Relaxed structures: InGa3Te2Se2

Biaxial strain was applied to InGa3Te2Se2 in the (0001) plane. Positive strain is tensile. Indices refer to the conventional cell of the ordered crystal (R3m). The atoms and the rest of the lattice relaxed, so that the only stress is the imposed one.

InGa3Te2Se2 (R3m), relaxed in r2SCAN+D4 (our DFT code):
{"group": "R3m", "cell": {"a": 3.978, "c": 50.326}, "sites": [["Ga", "3a", 0, 0, 0.0288], ["Ga", "3a", 0, 0, 0.468], ["Ga", "3a", 0, 0, 0.9804], ["In", "3a", 0, 0, 0.5199], ["Se", "3a", 0, 0, 0.1136], ["Se", "3a", 0, 0, 0.7164], ["Te", "3a", 0, 0, 0.2175], ["Te", "3a", 0, 0, 0.6214]]}

InGa3Te2Se2 (R3m), relaxed in HSE06+D3(BJ) (our DFT code):
{"group": "R3m", "cell": {"a": 3.933, "c": 48.545}, "sites": [["Ga", "3a", 0, 0, 0.029], ["Ga", "3a", 0, 0, 0.4678], ["Ga", "3a", 0, 0, 0.979], ["In", "3a", 0, 0, 0.5212], ["Se", "3a", 0, 0, 0.1126], ["Se", "3a", 0, 0, 0.7175], ["Te", "3a", 0, 0, 0.22], ["Te", "3a", 0, 0, 0.6189]]}

InGa3Te2Se2 (R3m), relaxed in LDA (CP2K):
{"group": "R3m", "cell": {"a": 3.948, "c": 48.699}, "sites": [["Ga", "3a", 0, 0, 0.02], ["Ga", "3a", 0, 0, 0.5327], ["Ga", "3a", 0, 0, 0.9705], ["In", "3a", 0, 0, 0.4798], ["Se", "3a", 0, 0, 0.282], ["Se", "3a", 0, 0, 0.888], ["Te", "3a", 0, 0, 0.38], ["Te", "3a", 0, 0, 0.7811]]}

InGa3Te2Se2 (R3m), -1% biaxial strain in the (0001) plane, relaxed in r2SCAN+D3(BJ) (our DFT code):
{"group": "R3m", "cell": {"a": 3.935, "c": 50.416}, "sites": [["Ga", "3a", 0, 0, 0.0196], ["Ga", "3a", 0, 0, 0.5318], ["Ga", "3a", 0, 0, 0.9714], ["In", "3a", 0, 0, 0.4801], ["Se", "3a", 0, 0, 0.2835], ["Se", "3a", 0, 0, 0.8865], ["Te", "3a", 0, 0, 0.379], ["Te", "3a", 0, 0, 0.7821]]}

InGa3Te2Se2 (R3m), -1% biaxial strain in the (0001) plane, relaxed in rVV10 (our DFT code):
{"group": "R3m", "cell": {"a": 4.035, "c": 49.983}, "sites": [["Ga", "3a", 0, 0, 0.0203], ["Ga", "3a", 0, 0, 0.5325], ["Ga", "3a", 0, 0, 0.9707], ["In", "3a", 0, 0, 0.4794], ["Se", "3a", 0, 0, 0.2821], ["Se", "3a", 0, 0, 0.8879], ["Te", "3a", 0, 0, 0.3803], ["Te", "3a", 0, 0, 0.7807]]}

InGa3Te2Se2 (R3m), -1% biaxial strain in the (0001) plane, relaxed in r2SCAN+D4 (our DFT code):
{"group": "R3m", "cell": {"a": 3.939, "c": 50.661}, "sites": [["Ga", "3a", 0, 0, 0.0194], ["Ga", "3a", 0, 0, 0.5317], ["Ga", "3a", 0, 0, 0.9715], ["In", "3a", 0, 0, 0.4803], ["Se", "3a", 0, 0, 0.2836], ["Se", "3a", 0, 0, 0.8864], ["Te", "3a", 0, 0, 0.3787], ["Te", "3a", 0, 0, 0.7824]]}

InGa3Te2Se2 (R3m), -1% biaxial strain in the (0001) plane, relaxed in HSE06+D3(BJ) (our DFT code):
{"group": "R3m", "cell": {"a": 3.894, "c": 48.843}, "sites": [["Ga", "3a", 0, 0, 0.0287], ["Ga", "3a", 0, 0, 0.4681], ["Ga", "3a", 0, 0, 0.9791], ["In", "3a", 0, 0, 0.5211], ["Se", "3a", 0, 0, 0.1126], ["Se", "3a", 0, 0, 0.7175], ["Te", "3a", 0, 0, 0.2201], ["Te", "3a", 0, 0, 0.6188]]}

InGa3Te2Se2 (R3m), -0.5% biaxial strain in the (0001) plane, relaxed in r2SCAN+D3(BJ) (our DFT code):
{"group": "R3m", "cell": {"a": 3.955, "c": 50.253}, "sites": [["Ga", "3a", 0, 0, 0.0287], ["Ga", "3a", 0, 0, 0.4681], ["Ga", "3a", 0, 0, 0.9803], ["In", "3a", 0, 0, 0.5199], ["Se", "3a", 0, 0, 0.1135], ["Se", "3a", 0, 0, 0.7165], ["Te", "3a", 0, 0, 0.2179], ["Te", "3a", 0, 0, 0.6211]]}

InGa3Te2Se2 (R3m), -0.5% biaxial strain in the (0001) plane, relaxed in rVV10 (our DFT code):
{"group": "R3m", "cell": {"a": 4.055, "c": 49.791}, "sites": [["Ga", "3a", 0, 0, 0.0294], ["Ga", "3a", 0, 0, 0.4673], ["Ga", "3a", 0, 0, 0.9796], ["In", "3a", 0, 0, 0.5207], ["Se", "3a", 0, 0, 0.1121], ["Se", "3a", 0, 0, 0.7179], ["Te", "3a", 0, 0, 0.2193], ["Te", "3a", 0, 0, 0.6197]]}

InGa3Te2Se2 (R3m), -0.5% biaxial strain in the (0001) plane, relaxed in r2SCAN+D4 (our DFT code):
{"group": "R3m", "cell": {"a": 3.958, "c": 50.492}, "sites": [["Ga", "3a", 0, 0, 0.0286], ["Ga", "3a", 0, 0, 0.4682], ["Ga", "3a", 0, 0, 0.9805], ["In", "3a", 0, 0, 0.5198], ["Se", "3a", 0, 0, 0.1136], ["Se", "3a", 0, 0, 0.7164], ["Te", "3a", 0, 0, 0.2175], ["Te", "3a", 0, 0, 0.6214]]}

InGa3Te2Se2 (R3m), -0.5% biaxial strain in the (0001) plane, relaxed in HSE06+D3(BJ) (our DFT code):
{"group": "R3m", "cell": {"a": 3.914, "c": 48.692}, "sites": [["Ga", "3a", 0, 0, 0.0289], ["Ga", "3a", 0, 0, 0.4679], ["Ga", "3a", 0, 0, 0.9791], ["In", "3a", 0, 0, 0.5211], ["Se", "3a", 0, 0, 0.1126], ["Se", "3a", 0, 0, 0.7175], ["Te", "3a", 0, 0, 0.2201], ["Te", "3a", 0, 0, 0.6189]]}

InGa3Te2Se2 (R3m), +0.5% biaxial strain in the (0001) plane, relaxed in r2SCAN+D3(BJ) (our DFT code):
{"group": "R3m", "cell": {"a": 3.994, "c": 49.909}, "sites": [["Ga", "3a", 0, 0, 0.0289], ["Ga", "3a", 0, 0, 0.4679], ["Ga", "3a", 0, 0, 0.9802], ["In", "3a", 0, 0, 0.5201], ["Se", "3a", 0, 0, 0.1135], ["Se", "3a", 0, 0, 0.7165], ["Te", "3a", 0, 0, 0.2178], ["Te", "3a", 0, 0, 0.6211]]}

InGa3Te2Se2 (R3m), +0.5% biaxial strain in the (0001) plane, relaxed in rVV10 (our DFT code):
{"group": "R3m", "cell": {"a": 4.096, "c": 49.412}, "sites": [["Ga", "3a", 0, 0, 0.0297], ["Ga", "3a", 0, 0, 0.467], ["Ga", "3a", 0, 0, 0.9794], ["In", "3a", 0, 0, 0.5209], ["Se", "3a", 0, 0, 0.112], ["Se", "3a", 0, 0, 0.718], ["Te", "3a", 0, 0, 0.2192], ["Te", "3a", 0, 0, 0.6197]]}

InGa3Te2Se2 (R3m), +0.5% biaxial strain in the (0001) plane, relaxed in r2SCAN+D4 (our DFT code):
{"group": "R3m", "cell": {"a": 3.998, "c": 50.139}, "sites": [["Ga", "3a", 0, 0, 0.0196], ["Ga", "3a", 0, 0, 0.5321], ["Ga", "3a", 0, 0, 0.9711], ["In", "3a", 0, 0, 0.48], ["Se", "3a", 0, 0, 0.2836], ["Se", "3a", 0, 0, 0.8864], ["Te", "3a", 0, 0, 0.3786], ["Te", "3a", 0, 0, 0.7825]]}

InGa3Te2Se2 (R3m), +0.5% biaxial strain in the (0001) plane, relaxed in HSE06+D3(BJ) (our DFT code):
{"group": "R3m", "cell": {"a": 3.953, "c": 48.375}, "sites": [["Ga", "3a", 0, 0, 0.0211], ["Ga", "3a", 0, 0, 0.5323], ["Ga", "3a", 0, 0, 0.9709], ["In", "3a", 0, 0, 0.4787], ["Se", "3a", 0, 0, 0.2825], ["Se", "3a", 0, 0, 0.8874], ["Te", "3a", 0, 0, 0.381], ["Te", "3a", 0, 0, 0.78]]}

InGa3Te2Se2 (R3m), +1% biaxial strain in the (0001) plane, relaxed in r2SCAN+D3(BJ) (our DFT code):
{"group": "R3m", "cell": {"a": 4.014, "c": 49.738}, "sites": [["Ga", "3a", 0, 0, 0.0199], ["Ga", "3a", 0, 0, 0.5322], ["Ga", "3a", 0, 0, 0.971], ["In", "3a", 0, 0, 0.4798], ["Se", "3a", 0, 0, 0.2835], ["Se", "3a", 0, 0, 0.8865], ["Te", "3a", 0, 0, 0.3788], ["Te", "3a", 0, 0, 0.7822]]}

InGa3Te2Se2 (R3m), +1% biaxial strain in the (0001) plane, relaxed in rVV10 (our DFT code):
{"group": "R3m", "cell": {"a": 4.116, "c": 49.216}, "sites": [["Ga", "3a", 0, 0, 0.0206], ["Ga", "3a", 0, 0, 0.5331], ["Ga", "3a", 0, 0, 0.9701], ["In", "3a", 0, 0, 0.479], ["Se", "3a", 0, 0, 0.282], ["Se", "3a", 0, 0, 0.8881], ["Te", "3a", 0, 0, 0.3803], ["Te", "3a", 0, 0, 0.7808]]}

InGa3Te2Se2 (R3m), +1% biaxial strain in the (0001) plane, relaxed in r2SCAN+D4 (our DFT code):
{"group": "R3m", "cell": {"a": 4.018, "c": 49.964}, "sites": [["Ga", "3a", 0, 0, 0.0197], ["Ga", "3a", 0, 0, 0.5322], ["Ga", "3a", 0, 0, 0.971], ["In", "3a", 0, 0, 0.48], ["Se", "3a", 0, 0, 0.2836], ["Se", "3a", 0, 0, 0.8864], ["Te", "3a", 0, 0, 0.3785], ["Te", "3a", 0, 0, 0.7825]]}

InGa3Te2Se2 (R3m), +1% biaxial strain in the (0001) plane, relaxed in HSE06+D3(BJ) (our DFT code):
{"group": "R3m", "cell": {"a": 3.973, "c": 48.207}, "sites": [["Ga", "3a", 0, 0, 0.0292], ["Ga", "3a", 0, 0, 0.4676], ["Ga", "3a", 0, 0, 0.9789], ["In", "3a", 0, 0, 0.5214], ["Se", "3a", 0, 0, 0.1126], ["Se", "3a", 0, 0, 0.7175], ["Te", "3a", 0, 0, 0.2199], ["Te", "3a", 0, 0, 0.619]]}

InGa3Te2Se2 (R3m), +1% biaxial strain in the (0001) plane, relaxed in LDA (CP2K):
{"group": "R3m", "cell": {"a": 3.987, "c": 48.274}, "sites": [["Ga", "3a", 0, 0, 0.0299], ["Ga", "3a", 0, 0, 0.4669], ["Ga", "3a", 0, 0, 0.9799], ["In", "3a", 0, 0, 0.5204], ["Se", "3a", 0, 0, 0.1118], ["Se", "3a", 0, 0, 0.7182], ["Te", "3a", 0, 0, 0.2188], ["Te", "3a", 0, 0, 0.6201]]}

InGa3Te2Se2 (R3m), +1% biaxial strain in the (0001) plane, other dimensions held, relaxed in r2SCAN+D3(BJ) (our DFT code):
{"group": "R3m", "cell": {"a": 4.014, "c": 50.089}, "sites": [["Ga", "3a", 0, 0, 0.0198], ["Ga", "3a", 0, 0, 0.532], ["Ga", "3a", 0, 0, 0.9712], ["In", "3a", 0, 0, 0.4799], ["Se", "3a", 0, 0, 0.2838], ["Se", "3a", 0, 0, 0.8862], ["Te", "3a", 0, 0, 0.3786], ["Te", "3a", 0, 0, 0.7825]]}

InGa3Te2Se2 (R3m), +1% biaxial strain in the (0001) plane, other dimensions held, relaxed in rVV10 (our DFT code):
{"group": "R3m", "cell": {"a": 4.116, "c": 49.605}, "sites": [["Ga", "3a", 0, 0, 0.0205], ["Ga", "3a", 0, 0, 0.5329], ["Ga", "3a", 0, 0, 0.9703], ["In", "3a", 0, 0, 0.4791], ["Se", "3a", 0, 0, 0.2823], ["Se", "3a", 0, 0, 0.8877], ["Te", "3a", 0, 0, 0.38], ["Te", "3a", 0, 0, 0.7811]]}

InGa3Te2Se2 (R3m), +1% biaxial strain in the (0001) plane, other dimensions held, relaxed in r2SCAN+D4 (our DFT code):
{"group": "R3m", "cell": {"a": 4.018, "c": 50.325}, "sites": [["Ga", "3a", 0, 0, 0.0196], ["Ga", "3a", 0, 0, 0.532], ["Ga", "3a", 0, 0, 0.9712], ["In", "3a", 0, 0, 0.4801], ["Se", "3a", 0, 0, 0.2839], ["Se", "3a", 0, 0, 0.8861], ["Te", "3a", 0, 0, 0.3783], ["Te", "3a", 0, 0, 0.7829]]}

InGa3Te2Se2 (R3m), +1% biaxial strain in the (0001) plane, other dimensions held, relaxed in HSE06+D3(BJ) (our DFT code):
{"group": "R3m", "cell": {"a": 3.973, "c": 48.555}, "sites": [["Ga", "3a", 0, 0, 0.029], ["Ga", "3a", 0, 0, 0.4678], ["Ga", "3a", 0, 0, 0.979], ["In", "3a", 0, 0, 0.5213], ["Se", "3a", 0, 0, 0.1129], ["Se", "3a", 0, 0, 0.7172], ["Te", "3a", 0, 0, 0.2197], ["Te", "3a", 0, 0, 0.6192]]}
